BaFe2SnO6 (R3)

BaFe2SnO6 was built from BaFe2TiO6 (R32; itself made from LaAlO3 by substitution) by replacing Ti by Sn.

We optimised the atoms and lattice with plane-wave PBEsol in VASP, keeping the symmetry. We then ran local-orbital PBE+U (GPAW; U = 4.0 eV on Fe 3d) on the result. For comparison we relaxed it with the machine-learned potential SevenNet-0.

Computing times, on virtual CPUs of a shared server
Method | k-points | One run
PBEsol (VASP) | 7×7×7 | not given
PBE+U (GPAW) | 7×7×7 | 33 min on 4 CPUs
r2SCAN+rVV10 (VASP) | 7×7×7 | not given
SevenNet-0 | n/a | under 1 s on 1 CPU
One run is the wall time to compute the 10-atom cell from scratch, at fixed geometry with those k-points, plus any analysis of its bands, orbitals and charges, which differs between methods.

Bulk BaFe2SnO6 was computed with one antiparallel order, which can lower its symmetry. At its relaxed geometry under PBEsol, the parallel order ends about 335 meV per magnetic atom higher, and no other order was tried.

The crystal is trigonal (R3). Its primitive cell in POSCAR format:
BaFe2SnO6
1.0
-4.7605 -1.5658 2.712
-4.7605 3.1316 0
-4.7605 -1.5658 -2.712
O Sn Fe Ba
6 1 2 1
Direct
0.6295 0.0003 0.349
0.0003 0.349 0.6295
0.349 0.6295 0.0003
0.9606 0.469 0.0261
0.0261 0.9606 0.469
0.469 0.0261 0.9606
0.0458 0.0458 0.0458
0.752 0.752 0.752
0.2576 0.2576 0.2576
0.51 0.51 0.51

Property | Method and value
Band gap (eV) | PBEsol gives 0.42, PBE+U gives 1.76
Formation energy (eV/atom) | PBEsol gives −1.727
Volume per atom (Å³) | PBEsol gives 12.13, SevenNet-0 gives 12.98
Bulk modulus (GPa) | SevenNet-0 gives 118

In PBEsol the gap is nearly direct; the valence edge is mainly Fe d and O p; the conduction edge is mainly Fe d. The force field rigid-ion Morse disagrees on the bulk modulus, giving 148 GPa.

At 0 K, SevenNet-0 finds no imaginary vibration in a supercell of 80 atoms.